Relaxed structures: HfTiO4

Films of HfTiO4 with (110) faces were cut to different thicknesses. Each has the bulk's composition, and bare surfaces. The in-plane lattice was held at the bulk's, and all atoms relaxed.

HfTiO4 (I41/amd), relaxed in PBEsol (Quantum ESPRESSO):
{"group": "I4_1/amd", "origin": 2, "cell": {"a": 6.754, "c": 6.337}, "sites": [["Hf", "4b", 0, 0.25, 0.375], ["O", "16h", 0, 0.0561, 0.6812], ["Ti", "4a", 0, 0.25, 0.875]]}

The (110) surface of HfTiO4 (I41/amd), 4.8 Å film, relaxed in PBEsol (Quantum ESPRESSO):
12
Lattice="5.7312 -0.0036 0 -2.2241 5.2821 0 0 0 17.2328" pbc="T T F"
O 4.27 1.017 6.424
O -0.763 4.261 6.424
Ti -1.112 2.641 7.188
Hf 2.866 -0.002 7.564
O 3.14 2.207 8.255
O 0.367 3.072 8.255
O 1.479 0.431 8.977
O 2.028 4.848 8.977
Hf 1.754 2.639 9.669
Ti 0 0 10.045
O 0.349 1.62 10.809
O 3.158 3.658 10.809

The (110) surface of HfTiO4 (I41/amd), 7.1 Å film, relaxed in PBEsol (Quantum ESPRESSO):
18
Lattice="5.7312 -0.0036 0 -2.2241 5.2821 0 0 0 19.6145" pbc="T T F"
O 4.243 1.004 6.442
O -0.735 4.274 6.442
Ti -1.112 2.641 7.221
Hf 2.866 -0.002 7.536
O 3.182 2.295 8.316
O 0.326 2.983 8.316
O 1.456 0.538 8.891
O 2.051 4.741 8.891
Ti 0 0 9.807
Hf 1.754 2.639 9.807
O -0.068 1.551 10.724
O 3.576 3.728 10.724
O 2.624 1.456 11.298
O 0.883 3.822 11.298
Hf -1.112 2.641 12.079
Ti 2.866 -0.002 12.394
O 4.225 0.978 13.173
O -0.718 4.3 13.173

The (110) surface of HfTiO4 (I41/amd), 9.5 Å film, relaxed in PBEsol (Quantum ESPRESSO):
24
Lattice="5.7312 -0.0036 0 -2.2241 5.2821 0 0 0 21.9962" pbc="T T F"
O 4.24 0.993 6.444
O -0.733 4.286 6.444
Ti -1.112 2.641 7.202
Hf 2.866 -0.002 7.543
O 3.185 2.333 8.297
O 0.322 2.945 8.297
O 1.49 0.561 8.919
O 2.017 4.717 8.919
Ti 0 0 9.809
Hf 1.754 2.639 9.772
O -0.096 1.498 10.773
O 3.603 3.781 10.773
O 2.769 1.496 11.223
O 0.738 3.783 11.223
Ti 2.866 -0.002 12.187
Hf -1.112 2.641 12.224
O 4.356 0.56 13.077
O -0.849 4.719 13.077
O 0.32 2.335 13.7
O 3.187 2.943 13.7
Hf 0 0 14.453
Ti 1.754 2.639 14.795
O 1.375 0.995 15.553
O 2.132 4.284 15.553
